Relaxed structures: MgYPd

The crystal structure of MgYPd was changed from P-62m to Pnma or P63/mmc. The composition was held, and the atoms and the lattice relaxed within each structure's symmetry.

MgYPd (P-62m), relaxed in r2SCAN (VASP):
{"group": "P-62m", "cell": {"a": 7.431, "c": 4.071}, "sites": [["Mg", "3g", 0, 0.7565, 0.5], ["Pd", "1a", 0, 0, 0], ["Pd", "2d", "1/3", "2/3", 0.5], ["Y", "3f", 0, 0.412, 0]]}

MgYPd (P-62m), relaxed in PBEsol (Quantum ESPRESSO):
{"group": "P-62m", "cell": {"a": 7.37, "c": 4.023}, "sites": [["Mg", "3g", 0, 0.7548, 0.5], ["Pd", "1a", 0, 0, 0], ["Pd", "2d", "1/3", "2/3", 0.5], ["Y", "3f", 0, 0.4119, 0]]}

MgYPd (P-62m), relaxed in MS1 (VASP):
{"group": "P-62m", "cell": {"a": 7.427, "c": 4.096}, "sites": [["Mg", "3g", 0, 0.7557, 0.5], ["Pd", "1a", 0, 0, 0], ["Pd", "2d", "1/3", "2/3", 0.5], ["Y", "3f", 0, 0.4116, 0]]}

MgYPd (Pnma), relaxed in PBEsol (Quantum ESPRESSO):
{"group": "Pnma", "cell": {"a": 7.077, "b": 4.167, "c": 8.554}, "sites": [["Mg", "4c", 0.136, 0.25, 0.4397], ["Pd", "4c", 0.2472, 0.25, 0.1252], ["Y", "4c", 0.0406, 0.25, 0.8212]]}

MgYPd (Pnma), relaxed in MS1 (VASP):
{"group": "Pnma", "cell": {"a": 7.171, "b": 4.213, "c": 8.636}, "sites": [["Mg", "4c", 0.1362, 0.25, 0.4401], ["Pd", "4c", 0.2489, 0.75, 0.6256], ["Y", "4c", 0.0389, 0.25, 0.8224]]}

MgYPd (P63/mmc), unstable to distortion according to a learned potential, relaxed in PBEsol (Quantum ESPRESSO):
{"group": "P6_3/mmc", "cell": {"a": 5.009, "c": 5.782}, "sites": [["Mg", "2a", 0, 0, 0], ["Pd", "2d", "1/3", "2/3", 0.75], ["Y", "2c", "1/3", "2/3", 0.25]]}

MgYPd (P63/mmc), unstable to distortion according to a learned potential, relaxed in MS1 (VASP):
{"group": "P6_3/mmc", "cell": {"a": 5.062, "c": 5.864}, "sites": [["Mg", "2a", 0, 0, 0], ["Pd", "2d", "1/3", "2/3", 0.75], ["Y", "2c", "1/3", "2/3", 0.25]]}
